Relaxed structures: Sc3CoAl3Ge2

In Sc3CoAl3Ge2, every Ge atom was replaced by Si, Ga or Sn. Each began in the structure of Sc3CoAl3Ge2, and the atoms and the lattice relaxed within its symmetry.

Sc3CoAl3Ge2 (P-62m), relaxed in optB88-vdW (VASP):
{"group": "P-62m", "cell": {"a": 6.674, "c": 3.967}, "sites": [["Al", "3g", 0, 0.7681, 0.5], ["Co", "1a", 0, 0, 0], ["Ge", "2d", "1/3", "2/3", 0.5], ["Sc", "3f", 0, 0.3995, 0]]}

Sc3CoAl3Ge2 (P-62m), relaxed in GAM (VASP):
{"group": "P-62m", "cell": {"a": 6.598, "c": 3.966}, "sites": [["Al", "3g", 0, 0.7671, 0.5], ["Co", "1a", 0, 0, 0], ["Ge", "2d", "1/3", "2/3", 0.5], ["Sc", "3f", 0, 0.4126, 0]]}

Sc3CoAl3Ge2 (P-62m), relaxed in r2SCAN+rVV10 (our DFT code):
{"group": "P-62m", "cell": {"a": 6.616, "c": 3.957}, "sites": [["Al", "3g", 0, 0.768, 0.5], ["Co", "1a", 0, 0, 0], ["Ge", "2d", "1/3", "2/3", 0.5], ["Sc", "3f", 0, 0.4016, 0]]}

Sc3CoAl3Ge2 (P-62m), relaxed in HSE12s (our DFT code):
{"group": "P-62m", "cell": {"a": 6.625, "c": 3.961}, "sites": [["Al", "3g", 0, 0.7674, 0.5], ["Co", "1a", 0, 0, 0], ["Ge", "2d", "1/3", "2/3", 0.5], ["Sc", "3f", 0, 0.3979, 0]]}

Sc3CoAl3Ge2 (P-62m), relaxed in LDA (CP2K):
{"group": "P-62m", "cell": {"a": 6.512, "c": 3.893}, "sites": [["Al", "3g", 0, 0.7667, 0.5], ["Co", "1a", 0, 0, 0], ["Ge", "2d", "1/3", "2/3", 0.5], ["Sc", "3f", 0, 0.4022, 0]]}

Sc3CoAl3Si2 (P-62m), relaxed in PBEsol (our DFT code):
{"group": "P-62m", "cell": {"a": 6.535, "c": 3.925}, "sites": [["Al", "3g", 0, 0.7642, 0.5], ["Co", "1a", 0, 0, 0], ["Sc", "3f", 0, 0.4064, 0], ["Si", "2d", "1/3", "2/3", 0.5]]}

Sc3CoAl3Si2 (P-62m), relaxed in optB88-vdW (VASP):
{"group": "P-62m", "cell": {"a": 6.582, "c": 3.958}, "sites": [["Al", "3g", 0, 0.7637, 0.5], ["Co", "1a", 0, 0, 0], ["Sc", "3f", 0, 0.4048, 0], ["Si", "2d", "1/3", "2/3", 0.5]]}

Sc3CoAl3Si2 (P-62m), relaxed in GAM (VASP):
{"group": "P-62m", "cell": {"a": 6.431, "c": 3.91}, "sites": [["Al", "3g", 0, 0.761, 0.5], ["Co", "1a", 0, 0, 0], ["Sc", "3f", 0, 0.4193, 0], ["Si", "2d", "1/3", "2/3", 0.5]]}

Sc3CoAl3Si2 (P-62m), relaxed in r2SCAN+rVV10 (our DFT code):
{"group": "P-62m", "cell": {"a": 6.549, "c": 3.953}, "sites": [["Al", "3g", 0, 0.7648, 0.5], ["Co", "1a", 0, 0, 0], ["Sc", "3f", 0, 0.4059, 0], ["Si", "2d", "1/3", "2/3", 0.5]]}

Sc3CoAl3Si2 (P-62m), relaxed in HSE06 (our DFT code):
{"group": "P-62m", "cell": {"a": 6.556, "c": 3.954}, "sites": [["Al", "3g", 0, 0.7643, 0.5], ["Co", "1a", 0, 0, 0], ["Sc", "3f", 0, 0.404, 0], ["Si", "2d", "1/3", "2/3", 0.5]]}

Sc3CoAl3Si2 (P-62m), relaxed in HSE12s (our DFT code):
{"group": "P-62m", "cell": {"a": 6.551, "c": 3.953}, "sites": [["Al", "3g", 0, 0.764, 0.5], ["Co", "1a", 0, 0, 0], ["Sc", "3f", 0, 0.4025, 0], ["Si", "2d", "1/3", "2/3", 0.5]]}

Sc3CoAl3Si2 (P-62m), relaxed in LDA (CP2K):
{"group": "P-62m", "cell": {"a": 6.46, "c": 3.884}, "sites": [["Al", "3g", 0, 0.7641, 0.5], ["Co", "1a", 0, 0, 0], ["Sc", "3f", 0, 0.406, 0], ["Si", "2d", "1/3", "2/3", 0.5]]}

Sc3CoAl3Ga2 (P-62m), relaxed in PBEsol (our DFT code):
{"group": "P-62m", "cell": {"a": 6.58, "c": 4.004}, "sites": [["Al", "3g", 0, 0.7667, 0.5], ["Co", "1a", 0, 0, 0], ["Ga", "2d", "1/3", "2/3", 0.5], ["Sc", "3f", 0, 0.4076, 0]]}

Sc3CoAl3Ga2 (P-62m), relaxed in optB88-vdW (VASP):
{"group": "P-62m", "cell": {"a": 6.627, "c": 4.037}, "sites": [["Al", "3g", 0, 0.7663, 0.5], ["Co", "1a", 0, 0, 0], ["Ga", "2d", "1/3", "2/3", 0.5], ["Sc", "3f", 0, 0.406, 0]]}

Sc3CoAl3Ga2 (P-62m), relaxed in GAM (VASP):
{"group": "P-62m", "cell": {"a": 6.608, "c": 4.034}, "sites": [["Al", "3g", 0, 0.7682, 0.5], ["Co", "1a", 0, 0, 0], ["Ga", "2d", "1/3", "2/3", 0.5], ["Sc", "3f", 0, 0.4155, 0]]}

Sc3CoAl3Ga2 (P-62m), relaxed in r2SCAN+rVV10 (our DFT code):
{"group": "P-62m", "cell": {"a": 6.592, "c": 4.03}, "sites": [["Al", "3g", 0, 0.7673, 0.5], ["Co", "1a", 0, 0, 0], ["Ga", "2d", "1/3", "2/3", 0.5], ["Sc", "3f", 0, 0.4081, 0]]}

Sc3CoAl3Ga2 (P-62m), relaxed in HSE06 (our DFT code):
{"group": "P-62m", "cell": {"a": 6.616, "c": 4.042}, "sites": [["Al", "3g", 0, 0.7676, 0.5], ["Co", "1a", 0, 0, 0], ["Ga", "2d", "1/3", "2/3", 0.5], ["Sc", "3f", 0, 0.405, 0]]}

Sc3CoAl3Ga2 (P-62m), relaxed in HSE12s (our DFT code):
{"group": "P-62m", "cell": {"a": 6.622, "c": 4.038}, "sites": [["Al", "3g", 0, 0.7675, 0.5], ["Co", "1a", 0, 0, 0], ["Ga", "2d", "1/3", "2/3", 0.5], ["Sc", "3f", 0, 0.4025, 0]]}

Sc3CoAl3Ga2 (P-62m), relaxed in LDA (CP2K):
{"group": "P-62m", "cell": {"a": 6.498, "c": 3.955}, "sites": [["Al", "3g", 0, 0.7665, 0.5], ["Co", "1a", 0, 0, 0], ["Ga", "2d", "1/3", "2/3", 0.5], ["Sc", "3f", 0, 0.4072, 0]]}

Sc3CoAl3Sn2 (P-62m), relaxed in optB88-vdW (VASP):
{"group": "P-62m", "cell": {"a": 7.003, "c": 4.056}, "sites": [["Al", "3g", 0, 0.7787, 0.5], ["Co", "1a", 0, 0, 0], ["Sc", "3f", 0, 0.3764, 0], ["Sn", "2d", "1/3", "2/3", 0.5]]}

Sc3CoAl3Sn2 (P-62m), relaxed in GAM (VASP):
{"group": "P-62m", "cell": {"a": 6.895, "c": 4.074}, "sites": [["Al", "3g", 0, 0.7769, 0.5], ["Co", "1a", 0, 0, 0], ["Sc", "3f", 0, 0.3955, 0], ["Sn", "2d", "1/3", "2/3", 0.5]]}

Sc3CoAl3Sn2 (P-62m), relaxed in HSE06 (our DFT code):
{"group": "P-62m", "cell": {"a": 6.955, "c": 4.058}, "sites": [["Al", "3g", 0, 0.7783, 0.5], ["Co", "1a", 0, 0, 0], ["Sc", "3f", 0, 0.3763, 0], ["Sn", "2d", "1/3", "2/3", 0.5]]}

Sc3CoAl3Sn2 (P-62m), relaxed in HSE12s (our DFT code):
{"group": "P-62m", "cell": {"a": 6.953, "c": 4.06}, "sites": [["Al", "3g", 0, 0.7781, 0.5], ["Co", "1a", 0, 0, 0], ["Sc", "3f", 0, 0.3749, 0], ["Sn", "2d", "1/3", "2/3", 0.5]]}

Sc3CoAl3Sn2 (P-62m), relaxed in LDA (CP2K):
{"group": "P-62m", "cell": {"a": 6.831, "c": 3.983}, "sites": [["Al", "3g", 0, 0.7776, 0.5], ["Co", "1a", 0, 0, 0], ["Sc", "3f", 0, 0.3799, 0], ["Sn", "2d", "1/3", "2/3", 0.5]]}

Sc3CoAl3Sn2 (P-62m), held on the lattice of Sc3CoAl3Ge2, relaxed in r2SCAN (our DFT code):
{"group": "P-62m", "cell": {"a": 6.631, "c": 3.966}, "sites": [["Al", "3g", 0, 0.7764, 0.5], ["Co", "1a", 0, 0, 0], ["Sc", "3f", 0, 0.3874, 0], ["Sn", "2d", "1/3", "2/3", 0.5]]}

Sc3CoAl3Sn2 (P-62m), held on the lattice of Sc3CoAl3Ge2, relaxed in PBEsol (our DFT code):
{"group": "P-62m", "cell": {"a": 6.602, "c": 3.931}, "sites": [["Al", "3g", 0, 0.7755, 0.5], ["Co", "1a", 0, 0, 0], ["Sc", "3f", 0, 0.3884, 0], ["Sn", "2d", "1/3", "2/3", 0.5]]}

Sc3CoAl3Sn2 (P-62m), held on the lattice of Sc3CoAl3Ge2, relaxed in optB88-vdW (VASP):
{"group": "P-62m", "cell": {"a": 6.674, "c": 3.967}, "sites": [["Al", "3g", 0, 0.7763, 0.5], ["Co", "1a", 0, 0, 0], ["Sc", "3f", 0, 0.3859, 0], ["Sn", "2d", "1/3", "2/3", 0.5]]}

Sc3CoAl3Sn2 (P-62m), held on the lattice of Sc3CoAl3Ge2, relaxed in GAM (VASP):
{"group": "P-62m", "cell": {"a": 6.599, "c": 3.966}, "sites": [["Al", "3g", 0, 0.7757, 0.5], ["Co", "1a", 0, 0, 0], ["Sc", "3f", 0, 0.3997, 0], ["Sn", "2d", "1/3", "2/3", 0.5]]}

Sc3CoAl3Sn2 (P-62m), held on the lattice of Sc3CoAl3Ge2, relaxed in r2SCAN+rVV10 (our DFT code):
{"group": "P-62m", "cell": {"a": 6.616, "c": 3.957}, "sites": [["Al", "3g", 0, 0.7762, 0.5], ["Co", "1a", 0, 0, 0], ["Sc", "3f", 0, 0.388, 0], ["Sn", "2d", "1/3", "2/3", 0.5]]}

Sc3CoAl3Sn2 (P-62m), held on the lattice of Sc3CoAl3Ge2, relaxed in HSE06 (our DFT code):
{"group": "P-62m", "cell": {"a": 6.629, "c": 3.961}, "sites": [["Al", "3g", 0, 0.7759, 0.5], ["Co", "1a", 0, 0, 0], ["Sc", "3f", 0, 0.3857, 0], ["Sn", "2d", "1/3", "2/3", 0.5]]}

Sc3CoAl3Sn2 (P-62m), held on the lattice of Sc3CoAl3Ge2, relaxed in HSE12s (our DFT code):
{"group": "P-62m", "cell": {"a": 6.626, "c": 3.96}, "sites": [["Al", "3g", 0, 0.7758, 0.5], ["Co", "1a", 0, 0, 0], ["Sc", "3f", 0, 0.3843, 0], ["Sn", "2d", "1/3", "2/3", 0.5]]}

Sc3CoAl3Sn2 (P-62m), held on the lattice of Sc3CoAl3Ge2, relaxed in LDA (CP2K):
{"group": "P-62m", "cell": {"a": 6.512, "c": 3.893}, "sites": [["Al", "3g", 0, 0.775, 0.5], ["Co", "1a", 0, 0, 0], ["Sc", "3f", 0, 0.3885, 0], ["Sn", "2d", "1/3", "2/3", 0.5]]}
